Relaxed structures: Pd2Al3

Films of Pd2Al3 with (10-10) faces were cut to different thicknesses. Each has the bulk's composition, and bare surfaces. The in-plane lattice was held at the bulk's, and all atoms relaxed.

The (10-10) surface of Pd2Al3 (P-3m1), 7.3 Å film, relaxed in r2SCAN:
10
Lattice="4.2185 0 0 0 5.1583 0 0 0 19.0734" pbc="T T F"
Pd 0 0.832 6.596
Al 0 3.316 6.666
Al 2.109 0.178 7.628
Al 0 1.802 9.004
Pd 0 4.346 8.967
Pd 2.109 0.812 10.107
Al 2.109 3.356 10.069
Al 0 4.981 11.445
Al 2.109 1.842 12.408
Pd 2.109 4.326 12.477

The (10-10) surface of Pd2Al3 (P-3m1), 7.3 Å film, relaxed in PBEsol:
10
Lattice="4.2078 0 0 0 5.1453 0 0 0 19.0734" pbc="T T F"
Pd 0 0.836 6.605
Al 0 3.315 6.662
Al 2.104 0.187 7.628
Al 0 1.803 9.013
Pd 0 4.345 8.966
Pd 2.104 0.8 10.108
Al 2.104 3.343 10.061
Al 0 4.958 11.446
Al 2.104 1.83 12.411
Pd 2.104 4.309 12.468

The (10-10) surface of Pd2Al3 (P-3m1), 7.3 Å film, relaxed in r2SCAN+rVV10:
10
Lattice="4.2084 0 0 0 5.1487 0 0 0 19.0734" pbc="T T F"
Pd 0 0.831 6.599
Al 0 3.312 6.664
Al 2.104 0.175 7.631
Al 0 1.801 9.003
Pd 0 4.34 8.967
Pd 2.104 0.809 10.106
Al 2.104 3.348 10.07
Al 0 4.974 11.442
Al 2.104 1.837 12.409
Pd 2.104 4.318 12.474

The (10-10) surface of Pd2Al3 (P-3m1), 10.9 Å film, relaxed in r2SCAN:
15
Lattice="4.2185 0 0 0 5.1583 0 0 0 22.7174" pbc="T T F"
Pd 0 0.829 6.574
Al 0 3.326 6.65
Al 2.109 0.194 7.635
Al 0 1.811 8.968
Pd 0 4.341 8.955
Pd 2.109 0.811 10.147
Al 2.109 3.339 10.115
Al 0 0 11.359
Al 2.109 1.82 12.603
Pd 2.109 4.347 12.57
Al 0 3.347 13.749
Pd 0 0.817 13.762
Al 2.109 4.965 15.083
Al 0 1.833 16.067
Pd 0 4.33 16.144

The (10-10) surface of Pd2Al3 (P-3m1), 10.9 Å film, relaxed in PBEsol:
15
Lattice="4.2078 0 0 0 5.1453 0 0 0 22.7174" pbc="T T F"
Pd 0 0.83 6.59
Al 0 3.322 6.647
Al 2.104 0.194 7.643
Al 0 1.815 8.98
Pd 0 4.341 8.96
Al 2.104 3.33 10.119
Pd 2.104 0.804 10.151
Al 0 0 11.359
Al 2.104 1.815 12.599
Pd 2.104 4.341 12.566
Al 0 3.33 13.738
Pd 0 0.804 13.758
Al 2.104 4.952 15.075
Al 0 1.823 16.07
Pd 0 4.315 16.127

The (10-10) surface of Pd2Al3 (P-3m1), 10.9 Å film, relaxed in r2SCAN+rVV10:
15
Lattice="4.2084 0 0 0 5.1487 0 0 0 22.7174" pbc="T T F"
Pd 0 0.828 6.581
Al 0 3.321 6.652
Al 2.104 0.192 7.641
Al 0 1.81 8.973
Pd 0 4.335 8.959
Al 2.104 3.332 10.119
Pd 2.104 0.809 10.15
Al 0 0 11.359
Al 2.104 1.817 12.599
Pd 2.104 4.34 12.567
Al 0 3.338 13.745
Pd 0 0.813 13.758
Al 2.104 4.957 15.076
Al 0 1.828 16.065
Pd 0 4.321 16.136

The (10-10) surface of Pd2Al3 (P-3m1), 14.6 Å film, relaxed in r2SCAN:
20
Lattice="4.2185 0 0 0 5.1583 0 0 0 26.3614" pbc="T T F"
Pd 0 0.834 6.578
Al 0 3.326 6.664
Al 2.109 0.194 7.637
Al 0 1.812 8.971
Pd 0 4.346 8.962
Pd 2.109 0.815 10.138
Al 2.109 3.343 10.114
Al 0 0.024 11.369
Al 2.109 1.832 12.576
Pd 2.109 4.35 12.562
Pd 0 0.808 13.799
Al 0 3.327 13.785
Al 2.109 5.135 14.992
Al 0 1.815 16.248
Pd 0 4.343 16.223
Pd 2.109 0.812 17.4
Al 2.109 3.346 17.39
Al 0 4.964 18.725
Al 2.109 1.832 19.698
Pd 2.109 4.324 19.784

The (10-10) surface of Pd2Al3 (P-3m1), 14.6 Å film, relaxed in PBEsol:
20
Lattice="4.2078 0 0 0 5.1453 0 0 0 26.3614" pbc="T T F"
Pd 0 0.833 6.597
Al 0 3.322 6.663
Al 2.104 0.194 7.648
Al 0 1.816 8.986
Pd 0 4.345 8.969
Pd 2.104 0.808 10.147
Al 2.104 3.335 10.12
Al 0 0.019 11.373
Al 2.104 1.83 12.576
Pd 2.104 4.346 12.565
Pd 0 0.8 13.796
Al 0 3.315 13.785
Al 2.104 5.126 14.989
Al 0 1.81 16.241
Pd 0 4.338 16.214
Pd 2.104 0.8 17.392
Al 2.104 3.33 17.376
Al 0 4.952 18.713
Al 2.104 1.824 19.698
Pd 2.104 4.312 19.764

The (10-10) surface of Pd2Al3 (P-3m1), 14.6 Å film, relaxed in r2SCAN+rVV10:
20
Lattice="4.2084 0 0 0 5.1487 0 0 0 26.3614" pbc="T T F"
Pd 0 0.832 6.589
Al 0 3.321 6.668
Al 2.104 0.191 7.647
Al 0 1.811 8.979
Pd 0 4.34 8.969
Pd 2.104 0.812 10.145
Al 2.104 3.337 10.122
Al 0 0.022 11.372
Al 2.104 1.829 12.577
Pd 2.104 4.343 12.565
Pd 0 0.805 13.797
Al 0 3.32 13.784
Al 2.104 5.127 14.989
Al 0 1.812 16.24
Pd 0 4.336 16.216
Pd 2.104 0.808 17.392
Al 2.104 3.338 17.383
Al 0 4.958 18.714
Al 2.104 1.827 19.693
Pd 2.104 4.316 19.772

The (10-10) surface of Pd2Al3 (P-3m1), 18.2 Å film, relaxed in r2SCAN:
25
Lattice="4.2185 0 0 0 5.1583 0 0 0 30.0054" pbc="T T F"
Pd 0 0.826 6.578
Al 0 3.319 6.66
Al 2.109 0.176 7.632
Al 0 1.804 8.971
Pd 0 4.336 8.963
Pd 2.109 0.805 10.135
Al 2.109 3.336 10.111
Al 0 0.007 11.366
Al 2.109 1.828 12.567
Pd 2.109 4.346 12.568
Pd 0 0.808 13.788
Al 0 3.327 13.786
Al 2.109 0 15.003
Al 0 1.832 16.22
Pd 0 4.35 16.217
Pd 2.109 0.812 17.438
Al 2.109 3.331 17.438
Al 0 5.151 18.639
Al 2.109 1.822 19.894
Pd 2.109 4.354 19.871
Pd 0 0.822 21.043
Al 0 3.354 21.035
Al 2.109 4.982 22.373
Al 0 1.839 23.346
Pd 0 4.332 23.428

The (10-10) surface of Pd2Al3 (P-3m1), 18.2 Å film, relaxed in PBEsol:
25
Lattice="4.2078 0 0 0 5.1453 0 0 0 30.0054" pbc="T T F"
Pd 0 0.828 6.602
Al 0 3.317 6.667
Al 2.104 0.18 7.65
Al 0 1.809 8.992
Pd 0 4.337 8.976
Pd 2.104 0.8 10.148
Al 2.104 3.33 10.125
Al 0 0.007 11.376
Al 2.104 1.826 12.574
Pd 2.104 4.342 12.574
Pd 0 0.8 13.791
Al 0 3.316 13.789
Al 2.104 0 15.003
Al 0 1.829 16.217
Pd 0 4.345 16.214
Pd 2.104 0.804 17.431
Al 2.104 3.319 17.432
Al 0 5.138 18.629
Al 2.104 1.816 19.88
Pd 2.104 4.346 19.857
Pd 0 0.808 21.029
Al 0 3.336 21.013
Al 2.104 4.966 22.355
Al 0 1.829 23.338
Pd 0 4.318 23.403

The (10-10) surface of Pd2Al3 (P-3m1), 18.2 Å film, relaxed in r2SCAN+rVV10:
25
Lattice="4.2084 0 0 0 5.1487 0 0 0 30.0054" pbc="T T F"
Pd 0 0.826 6.594
Al 0 3.315 6.67
Al 2.104 0.175 7.648
Al 0 1.804 8.984
Pd 0 4.331 8.975
Pd 2.104 0.803 10.147
Al 2.104 3.33 10.124
Al 0 0.007 11.374
Al 2.104 1.826 12.573
Pd 2.104 4.34 12.574
Pd 0 0.805 13.791
Al 0 3.32 13.789
Al 2.104 0 15.003
Al 0 1.829 16.217
Pd 0 4.343 16.215
Pd 2.104 0.809 17.432
Al 2.104 3.323 17.433
Al 0 5.142 18.631
Al 2.104 1.819 19.882
Pd 2.104 4.346 19.859
Pd 0 0.818 21.03
Al 0 3.345 21.022
Al 2.104 4.974 22.358
Al 0 1.834 23.335
Pd 0 4.323 23.412
